Relaxed structures: NbMoS3Se

In NbMoS3Se, a fraction x of the Mo atoms was replaced by W. Every composition used one cell of 12 atoms with 2 of these sites, and the atoms and the lattice relaxed.

NbMoS3Se (P1), relaxed in r2SCAN+D3(BJ) (VASP):
12
Lattice="-6.1717 -1.6492 0.0647 0.0027 6.5866 0.0003 0.7828 -3.2933 -5.6508" pbc="T T T"
Mo 0.757 0 -5.612
Mo 0.758 3.293 -5.612
S -1.048 0.001 -4.007
S -1.047 3.294 -4.007
S -4.137 -1.65 -3.511
S -4.136 1.644 -3.51
Nb 0.364 -1.647 -2.88
Nb 0.365 1.647 -2.88
S -1.362 1.647 -1.124
S -1.361 4.94 -1.124
Se -4.409 -0.003 -0.627
Se -4.407 3.29 -0.627

NbMoS3Se (P1), relaxed in rev-vdW-DF2 (VASP):
12
Lattice="-6.1466 -1.6468 0.0666 0.0032 6.5753 0.0005 0.7813 -3.2877 -5.643" pbc="T T T"
Mo 0.755 0 -5.608
Mo 0.756 3.288 -5.607
S -1.064 0.001 -4.005
S -1.062 3.288 -4.004
S -4.099 -1.647 -3.502
S -4.097 1.64 -3.502
Nb 0.361 -1.644 -2.87
Nb 0.363 1.644 -2.87
S -1.381 1.644 -1.125
S -1.38 4.932 -1.125
Se -4.362 -0.004 -0.622
Se -4.36 3.284 -0.622

Nb2MoWS6Se2 (P1), relaxed in rev-vdW-DF2 (VASP):
12
Lattice="-6.1717 -1.6469 0.0662 0.0035 6.5747 0.0007 0.7839 -3.2875 -5.6428" pbc="T T T"
Mo 0.757 0 -5.6
W 0.757 3.287 -5.603
S -1.067 0.001 -4.003
S -1.063 3.288 -4.008
S -4.117 -1.648 -3.499
S -4.116 1.64 -3.504
Nb 0.364 -1.641 -2.874
Nb 0.366 1.64 -2.874
S -1.381 1.639 -1.126
S -1.38 4.937 -1.125
Se -4.386 -0.005 -0.623
Se -4.384 3.284 -0.622

NbWS3Se (P1), relaxed in r2SCAN+D3(BJ) (VASP):
12
Lattice="-6.207 -1.6466 0.063 0.002 6.579 0.0004 0.7862 -3.2896 -5.6466" pbc="T T T"
W 0.757 0 -5.594
W 0.758 3.289 -5.594
S -1.054 0 -4.009
S -1.053 3.29 -4.009
S -4.161 -1.647 -3.511
S -4.16 1.643 -3.511
Nb 0.37 -1.645 -2.886
Nb 0.371 1.645 -2.886
S -1.363 1.645 -1.122
S -1.362 4.935 -1.122
Se -4.444 -0.002 -0.629
Se -4.443 3.287 -0.628

NbWS3Se (P1), relaxed in rev-vdW-DF2 (VASP):
12
Lattice="-6.1907 -1.6462 0.0652 0.0031 6.5733 0.0007 0.7857 -3.2868 -5.6425" pbc="T T T"
W 0.756 0 -5.595
W 0.758 3.286 -5.595
S -1.069 0 -4.007
S -1.067 3.287 -4.007
S -4.131 -1.647 -3.503
S -4.13 1.64 -3.502
Nb 0.367 -1.643 -2.878
Nb 0.369 1.643 -2.878
S -1.383 1.644 -1.126
S -1.381 4.931 -1.125
Se -4.404 -0.004 -0.624
Se -4.403 3.283 -0.624
